Relaxed structures: NaHg3

In NaHg3, every Na atom was replaced by Ba or La. Each began in the structure of NaHg3, and the atoms and the lattice relaxed within its symmetry.

NaHg3 (Pm-3m), relaxed in PBEsol+D3(BJ) (GPAW):
{"group": "Pm-3m", "cell": {"a": 4.411}, "sites": [["Hg", "3c", 0, 0.5, 0.5], ["Na", "1a", 0, 0, 0]]}

NaHg3 (Pm-3m), relaxed in r2SCAN (VASP):
{"group": "Pm-3m", "cell": {"a": 4.642}, "sites": [["Hg", "3c", 0, 0.5, 0.5], ["Na", "1a", 0, 0, 0]]}

BaHg3 (Pm-3m), unstable to distortion according to a learned potential, relaxed in PBEsol (VASP):
{"group": "Pm-3m", "cell": {"a": 4.89}, "sites": [["Ba", "1a", 0, 0, 0], ["Hg", "3c", 0, 0.5, 0.5]]}

BaHg3 (Pm-3m), unstable to distortion according to a learned potential, relaxed in PBEsol+D3(BJ) (GPAW):
{"group": "Pm-3m", "cell": {"a": 4.801}, "sites": [["Ba", "1a", 0, 0, 0], ["Hg", "3c", 0, 0.5, 0.5]]}

BaHg3 (Pm-3m), unstable to distortion according to a learned potential, relaxed in r2SCAN (VASP):
{"group": "Pm-3m", "cell": {"a": 5.0}, "sites": [["Ba", "1a", 0, 0, 0], ["Hg", "3c", 0, 0.5, 0.5]]}

LaHg3 (Pm-3m), relaxed in PBEsol+D3(BJ) (GPAW):
{"group": "Pm-3m", "cell": {"a": 4.605}, "sites": [["Hg", "3c", 0, 0.5, 0.5], ["La", "1a", 0, 0, 0]]}

LaHg3 (Pm-3m), relaxed in r2SCAN (VASP):
{"group": "Pm-3m", "cell": {"a": 4.751}, "sites": [["Hg", "3c", 0, 0.5, 0.5], ["La", "1a", 0, 0, 0]]}
